Relaxed structures: Hf2CuGe

Films of Hf2CuGe with (010) faces were cut to different thicknesses. Each has the bulk's composition, and bare surfaces. Indices refer to the conventional cell of the ordered crystal (P21/m). The in-plane lattice was held at the bulk's, and all atoms relaxed.

Hf2CuGe (P21/m), relaxed in r2SCAN:
{"group": "P2_1/m", "cell": {"a": 5.326, "b": 3.74, "c": 7.566, "beta": 110.57}, "sites": [["Cu", "2e", 0.363, 0.25, 0.7098], ["Ge", "2e", 0.1336, 0.75, 0.7901], ["Hf", "2e", 0.2274, 0.75, 0.4313], ["Hf", "2e", 0.2889, 0.25, 0.0778]]}

Hf2CuGe (P21/m), relaxed in r2SCAN+D3(BJ)-ATM:
{"group": "P2_1/m", "cell": {"a": 5.314, "b": 3.732, "c": 7.53, "beta": 110.57}, "sites": [["Cu", "2e", 0.3472, 0.25, 0.7098], ["Ge", "2e", 0.3437, 0.25, 0.2099], ["Hf", "2e", 0.2033, 0.75, 0.4312], ["Hf", "2e", 0.2103, 0.75, 0.9219]]}

The (010) surface of Hf2CuGe (P21/m), 3.7 Å film, relaxed in r2SCAN:
8
Lattice="7.5651 0.0012 0 -1.8772 4.9855 0 0 0 14.869" pbc="T T F"
Cu 0.992 3.35 6.297
Ge 4.796 3.232 6.538
Hf 6.396 1.025 6.741
Hf 2.998 1.089 6.713
Hf -0.708 3.962 8.128
Hf 2.69 3.898 8.156
Ge 0.892 1.754 8.331
Cu 4.696 1.636 8.572

The (010) surface of Hf2CuGe (P21/m), 3.7 Å film, relaxed in PBEsol:
8
Lattice="7.4346 0 0 -1.8456 4.9773 0 0 0 14.869" pbc="T T F"
Ge 4.754 3.03 6.331
Cu 0.865 3.37 6.446
Hf 6.549 0.942 6.657
Hf 2.751 1.077 6.791
Hf 2.838 3.9 8.078
Hf -0.96 4.035 8.212
Cu 4.724 1.608 8.423
Ge 0.835 1.947 8.538

The (010) surface of Hf2CuGe (P21/m), 3.7 Å film, relaxed in r2SCAN+D3(BJ)-ATM:
8
Lattice="7.5308 0.0017 0 -1.8683 4.9743 0 0 0 14.869" pbc="T T F"
Cu 0.96 3.336 6.327
Ge 4.77 3.214 6.496
Hf 6.405 1.027 6.718
Hf 2.959 1.085 6.718
Hf -0.742 3.949 8.151
Hf 2.703 3.891 8.151
Ge 0.893 1.762 8.373
Cu 4.703 1.64 8.542

The (010) surface of Hf2CuGe (P21/m), 5.6 Å film, relaxed in r2SCAN:
12
Lattice="7.5651 0.0012 0 -1.8772 4.9855 0 0 0 16.738" pbc="T T F"
Ge 4.848 3.22 6.222
Cu 0.913 3.257 6.489
Hf 6.446 0.936 6.694
Hf 2.995 1.076 6.76
Ge 0.886 1.63 8.369
Cu 4.737 1.982 8.369
Hf -0.887 3.912 8.369
Hf 2.786 3.996 8.369
Hf 6.446 0.936 10.044
Hf 2.995 1.076 9.978
Cu 0.913 3.257 10.249
Ge 4.848 3.22 10.516

The (010) surface of Hf2CuGe (P21/m), 5.6 Å film, relaxed in PBEsol:
12
Lattice="7.4346 0 0 -1.8456 4.9773 0 0 0 16.738" pbc="T T F"
Ge 4.746 3.221 6.237
Cu 0.906 3.237 6.475
Hf 6.343 0.941 6.688
Hf 2.934 1.053 6.754
Ge 0.873 1.644 8.369
Cu 4.659 1.976 8.369
Hf -0.859 3.927 8.369
Hf 2.739 3.993 8.369
Hf 6.343 0.941 10.05
Hf 2.934 1.053 9.984
Cu 0.906 3.237 10.263
Ge 4.746 3.221 10.501

The (010) surface of Hf2CuGe (P21/m), 5.6 Å film, relaxed in r2SCAN+D3(BJ)-ATM:
12
Lattice="7.5308 0.0017 0 -1.8683 4.9743 0 0 0 16.738" pbc="T T F"
Ge 4.827 3.214 6.223
Cu 0.908 3.247 6.483
Hf 6.421 0.936 6.689
Hf 2.978 1.072 6.755
Ge 0.882 1.631 8.369
Cu 4.714 1.975 8.369
Hf -0.88 3.906 8.369
Hf 2.773 3.988 8.369
Hf 6.421 0.936 10.049
Hf 2.978 1.072 9.983
Cu 0.908 3.247 10.255
Ge 4.827 3.214 10.515

The (010) surface of Hf2CuGe (P21/m), 7.5 Å film, relaxed in r2SCAN:
16
Lattice="7.5651 0.0012 0 -1.8772 4.9855 0 0 0 18.607" pbc="T T F"
Ge 4.868 3.191 6.302
Cu 0.95 3.395 6.545
Hf 6.427 0.927 6.721
Hf 3.031 1.071 6.756
Ge 0.917 1.665 8.267
Cu 4.741 1.844 8.431
Hf -0.915 3.93 8.415
Hf 2.825 3.942 8.412
Hf 2.862 1.045 10.195
Hf 6.603 1.057 10.192
Cu 0.947 3.143 10.176
Ge 4.771 3.322 10.34
Hf 2.657 3.915 11.851
Hf -0.739 4.06 11.886
Cu 4.738 1.592 12.062
Ge 0.82 1.796 12.305

The (010) surface of Hf2CuGe (P21/m), 7.5 Å film, relaxed in PBEsol:
16
Lattice="7.4346 0 0 -1.8456 4.9773 0 0 0 18.607" pbc="T T F"
Ge 4.747 3.179 6.315
Cu 0.925 3.318 6.512
Hf 6.352 0.93 6.704
Hf 2.93 1.031 6.733
Ge 0.905 1.667 8.324
Cu 4.652 1.827 8.401
Hf -0.877 3.935 8.397
Hf 2.76 3.951 8.39
Hf 2.829 1.026 10.217
Hf 6.466 1.043 10.21
Cu 0.937 3.151 10.206
Ge 4.684 3.31 10.283
Hf 2.659 3.946 11.874
Hf -0.763 4.048 11.903
Cu 4.664 1.659 12.095
Ge 0.842 1.798 12.292

The (010) surface of Hf2CuGe (P21/m), 7.5 Å film, relaxed in r2SCAN+D3(BJ)-ATM:
16
Lattice="7.5308 0.0017 0 -1.8683 4.9743 0 0 0 18.607" pbc="T T F"
Ge 4.845 3.186 6.302
Cu 0.941 3.374 6.54
Hf 6.408 0.928 6.715
Hf 3.006 1.065 6.749
Ge 0.914 1.663 8.28
Cu 4.717 1.837 8.423
Hf -0.906 3.923 8.413
Hf 2.81 3.936 8.407
Hf 2.853 1.04 10.2
Hf 6.569 1.053 10.194
Cu 0.946 3.139 10.184
Ge 4.748 3.313 10.327
Hf 2.656 3.911 11.858
Hf -0.745 4.048 11.892
Cu 4.722 1.602 12.067
Ge 0.818 1.79 12.305
